Relaxed structures: CdIn3

Films of CdIn3 with (0001) faces were cut to different thicknesses. Each has the bulk's composition, and bare surfaces. The in-plane lattice was held at the bulk's, and all atoms relaxed.

CdIn3 (P63/mmc), relaxed in PBE (GPAW):
{"group": "P6_3/mmc", "cell": {"a": 6.702, "c": 5.415}, "sites": [["Cd", "2d", "1/3", "2/3", 0.75], ["In", "6h", 0.1678, 0.3356, 0.25]]}

The (0001) surface of CdIn3 (P63/mmc), 5.4 Å film, relaxed in PBE (GPAW):
8
Lattice="6.7023 0 0 -3.3511 5.8043 0 0 0 15.7084" pbc="T T F"
In 0 1.891 6.416
In -1.713 4.859 6.416
In 1.713 4.859 6.416
Cd 3.351 1.935 6.595
Cd 0 3.87 9.113
In 1.638 0.946 9.292
In 5.064 0.946 9.292
In 3.351 3.913 9.292

The (0001) surface of CdIn3 (P63/mmc), 8.1 Å film, relaxed in PBE (GPAW):
12
Lattice="6.7023 0 0 -3.3511 5.8043 0 0 0 18.4167" pbc="T T F"
In 0 1.938 6.467
Cd 3.351 1.935 6.541
In -1.672 4.835 6.467
In 1.672 4.835 6.467
In 1.675 0.967 9.208
In 5.028 0.967 9.208
Cd 0 3.87 9.208
In 3.351 3.871 9.208
In 0 1.938 11.949
Cd 3.351 1.935 11.875
In -1.672 4.835 11.949
In 1.672 4.835 11.949

The (0001) surface of CdIn3 (P63/mmc), 10.8 Å film, relaxed in PBE (GPAW):
16
Lattice="6.7023 0 0 -3.3511 5.8043 0 0 0 21.1251" pbc="T T F"
In 0 1.925 6.547
Cd 3.351 1.935 6.457
In -1.684 4.842 6.547
In 1.684 4.842 6.547
Cd 0 3.87 9.22
In 1.694 0.978 9.255
In 5.008 0.978 9.255
In 3.351 3.848 9.255
Cd 3.351 1.935 11.905
In 0 1.956 11.87
In -1.657 4.826 11.87
In 1.657 4.826 11.87
In 1.667 0.962 14.578
In 5.035 0.962 14.578
In 3.351 3.88 14.578
Cd 0 3.87 14.668

The (0001) surface of CdIn3 (P63/mmc), 13.5 Å film, relaxed in PBE (GPAW):
20
Lattice="6.7023 0 0 -3.3511 5.8043 0 0 0 23.8334" pbc="T T F"
In 0 1.946 6.519
Cd 3.351 1.935 6.521
In -1.666 4.831 6.519
In 1.666 4.831 6.519
Cd 0 3.87 9.204
In 1.685 0.973 9.257
In 5.017 0.973 9.257
In 3.351 3.858 9.257
Cd 3.351 1.935 11.917
In 0 1.966 11.917
In -1.648 4.821 11.917
In 1.648 4.821 11.917
In 1.685 0.973 14.577
In 5.017 0.973 14.577
Cd 0 3.87 14.629
In 3.351 3.858 14.577
In 0 1.946 17.314
Cd 3.351 1.935 17.313
In -1.666 4.831 17.314
In 1.666 4.831 17.314
